Crystal record: LiHgMnF6 (C2/c)

The starting structure is that of LiCdVF6 (P-31c), with V replaced by Mn, and Cd replaced by Hg.

VASP relaxed the atoms and the lattice in PBE+U, with PBE PAW potentials (Li_sv, F, Mn_pv, Hg), a 520 eV cutoff, Gaussian smearing of 0.05 eV, U = 3.9 eV on Mn d and 5×5×2 k-points along the computed cell's own vectors. r2SCAN was run once at that geometry, with no U, from the same starting spins. The spins are collinear and spin–orbit coupling is left out, so no moment has an orbital part. An atom's moment is the part within a sphere round it, so the atoms' moments needn't add up to the cell's. In a test, such moments on V to Ni lay typically 0.2 to 0.4 μB from measured ordered moments. In a test, a search of spin orders like the one below ended with antiparallel spins for three in four known antiferromagnets, and with parallel ones for seven in eight ferromagnets.

Computing times, on virtual CPUs of a shared server
Method | k-points | Work | Runs | Total CPU time
PBE+U (VASP) | 5×5×2 | 1 cell of 18 atoms, relaxed | 28 | 14 h
r2SCAN (VASP) | 5×5×2 | 1 cell of 18 atoms, fixed geometry | 1 | 1.7 h
A total includes any relaxation, mostly from another method's geometry, and further runs for band edges, spin states, other properties or references, whose cells and meshes can differ.

The PBE+U formation energy is against the pure elements, each relaxed by the same method but with no U on Mn. It includes the fitted corrections of Wang et al. (2021) that the Materials Project uses: −0.462 eV for each F and −1.668 eV for each Mn. In a test on known compounds, such values lay typically 0.05 eV per atom from measured enthalpies, and over 0.18 in one case of ten. It doesn't show whether the crystal is stable against other compounds.

The crystal is monoclinic, C2/c (No. 15), with a = 5.446 Å, b = 8.945 Å, c = 10.119 Å, β = 90.9°. These and the sites are of the conventional cell, and the computed one has 18 atoms.

Element | Site | Position | Spin moment in PBE+U (μB) | Spin moment in r2SCAN (μB)
Li | 4e | 0, 0.3113, 1/4 | 0.00 | 0.00
F | 8f | 0.1272, 0.4909, 0.1451 | 0.00 | 0.01
F | 8f | 0.3357, 0.2924, 0.3497 | 0.00 | 0.01
F | 8f | 0.1637, 0.1580, 0.1325 | 0.03 | 0.04
Mn | 4e | 0, 0.6461, 1/4 | 3.84 | 3.74
Hg | 4a | 0, 0, 0 | 0.01 | 0.02

Net spin moment of the 18-atom cell: PBE+U gives 8.00 μB, r2SCAN gives 8.00 μB
Formation energy: PBE+U gives −2.536 eV/atom
Volume: PBE+U gives 13.69 Å³ per atom

In PBE+U the state given has parallel spins, and a gap at the computed k-points. Its spins started with sizes of 5 μB on Mn. The crystal was first relaxed from a start with parallel spins, and one other pattern of signs was then tried at that geometry. The first state was taken further. The other had antiparallel spins that cancel, and lay 36 meV per atom of Mn above it. An order that wasn't tried may lie lower. While the symmetry was kept, the lowest of these states had partly filled d levels and no gap. So it was relaxed again with no symmetry, which lets the d orbitals fill otherwise. That lowered it by 56 meV per atom, and gave the structure and values here. The orders weren't compared again. Any distortions of under 0.02 Å were then averaged out. The crystal started in the space group P-31c and ended in C2/c. That change may belong to this one state at 0 K, and need not be seen in a sample.